Relaxed structures from a DFT study of interstitial Mo in ZnO (P63mc)

They can include metastable forms and reference structures, such as a clean host or a free molecule. Learned potentials proposed many of the starting structures, and made any amorphous part.

A periodic cell (MoO36Zn36, charge +3, net moment 3 μB), relaxed in DD-RSH-CAM:
73
Lattice="9.7064 0 0 4.8532 8.406 0 0 0 10.4233" pbc="T T T"
Zn 9.641 1.805 0.188
Zn 11.365 4.785 0.189
Zn 3.407 1.789 0.321
O 4.865 4.645 1.945
O 8.141 4.656 1.912
O 6.512 7.499 1.945
O 6.517 1.847 1.96
O 9.761 7.465 1.963
O 12.951 7.482 1.96
O 9.727 1.863 2.118
O 11.351 4.677 2.12
O 3.283 1.855 2.271
Zn 6.513 3.716 2.509
Zn 4.872 6.543 2.472
Zn 8.139 6.534 2.513
Zn 4.98 0.876 2.649
Zn 9.704 3.751 2.641
Zn 1.614 0.892 2.669
Zn 8.084 0.904 2.656
Zn 3.283 3.782 2.662
Zn 11.361 6.58 2.656
O 6.531 3.696 4.489
O 8.171 6.539 4.493
O 4.848 6.566 4.451
O 4.943 0.904 4.626
O 8.118 0.927 4.636
O 9.708 3.757 4.632
O 11.363 6.552 4.637
O 1.631 0.911 4.78
O 3.282 3.769 4.779
Zn 3.334 1.832 4.922
Zn 5.039 4.757 5.035
Zn 6.508 7.304 5.04
Zn 8.065 4.705 5.123
Zn 11.276 4.72 5.147
Zn 9.66 1.919 5.156
Zn 12.99 7.467 5.231
Zn 6.521 1.879 5.25
Zn 9.74 7.458 5.252
Zn 1.664 0.745 6.938
Zn 3.434 3.817 6.924
O 5.006 4.754 7.044
O 6.489 7.32 7.049
O 7.971 4.754 7.101
O 6.514 1.86 7.226
O 9.746 7.461 7.228
O 12.979 7.466 7.209
O 3.206 1.904 7.286
O 9.861 1.947 7.3
O 11.347 4.521 7.295
Zn 9.474 3.888 7.658
Zn 8.138 0.922 7.848
Zn 6.455 3.722 7.825
Zn 4.876 6.537 7.839
Zn 11.372 6.522 7.848
Zn 8.107 6.579 7.828
Zn 4.899 0.923 7.877
Mo 1.775 2.734 8.678
O 9.868 3.66 9.723
O 4.884 0.935 9.844
O 8.134 0.935 9.805
O 6.499 3.736 9.784
O 4.897 6.533 9.8
O 8.122 6.546 9.785
O 11.364 6.525 9.805
O 1.69 1.106 9.935
O 3.144 3.616 9.932
Zn 6.516 1.863 10.417
Zn 4.848 4.642 10.375
Zn 8.105 4.682 10.385
Zn 6.51 7.521 10.375
Zn 9.754 7.465 10.419
Zn 12.973 7.474 10.417
